Monoclinic NbMoW5 from first principles

NbMoW5 was built from NbMo6 (R-3m) by replacing 83.3% of the Mo by W in an ordered pattern.

VASP relaxed the cell in r2SCAN, with PBE PAW potentials (Nb_sv, Mo_sv, W_sv), a 450 eV cutoff, Gaussian smearing of 0.1 eV. A copy was also relaxed with the machine-learned potential MACE-MPA-0.

Computing times, on virtual CPUs of a shared Intel Xeon server
Method | k-points | One run
r2SCAN (VASP) | 10×10×6 | not given
r2SCAN (GPAW) | 10×10×6 | 9.8 min on 8 CPUs
mBEEF (VASP) | 10×10×6 | not given
TPSS (VASP) | 10×10×6 | not given
MACE-MPA-0 | n/a | under 1 s on 1 CPU
PBEsol+DMFT (w2dynamics) | 8×8×8 | not given
One run is the wall time to compute the 7-atom cell from scratch, at fixed geometry with those k-points, plus any analysis of its bands, orbitals and charges, which differs between methods. DMFT's k-points and times are for primitive cells, which can have fewer atoms, and one run covers its bands and all the iterations of its loop.

To within 0.02 Å, the relaxed crystal has the higher symmetry R3m. In a test of crystals so near a higher symmetry, about one in twenty had stopped over 1 meV per atom short of its minimum. The density of states is a broadened average over interpolated bands, and can be 20% or more from the value at the Fermi level itself. The k-mesh alone can make changes of about 3% in the density of states, so its trend here is hardly resolved.

data_NbMoW5
_symmetry_space_group_name_H-M 'Cm'
_symmetry_Int_Tables_number 8
_cell_length_a 7.808
_cell_length_b 4.506
_cell_length_c 6.939
_cell_angle_alpha 90
_cell_angle_beta 112.07
_cell_angle_gamma 90
loop_
_atom_site_label
_atom_site_fract_x
_atom_site_fract_y
_atom_site_fract_z
Nb1 0.9998 0 0.9994
Mo1 0.8563 0 0.569
W1 0.144 0 0.4318
W2 0.7153 0 0.1459
W3 0.2848 0 0.8545
W4 0.5713 0 0.7138
W5 0.4285 0 0.2857

Formation energy (eV/atom): r2SCAN gives −0.050, MACE-MPA-0 gives −0.047
Volume per atom (Å³): r2SCAN gives 16.16, MACE-MPA-0 gives 16.27
Bulk modulus (GPa): MACE-MPA-0 gives 342
Density of states at E_F (states/eV per atom): r2SCAN gives 0.38

It has no band gap in r2SCAN. Dynamical mean-field theory (PBEsol+DMFT in w2dynamics; U = 3.2 eV and J = 0.53 eV on Mo d; U = 3 eV and J = 0.48 eV on Nb d) describes the paramagnet at 600 K. Such results depend on U and J. The paramagnet is a Fermi liquid. It has a mass enhancement of 1.0 and no large unscreened d moment.

At 0 K, MACE-MPA-0 finds no imaginary vibration in a supercell of 56 atoms.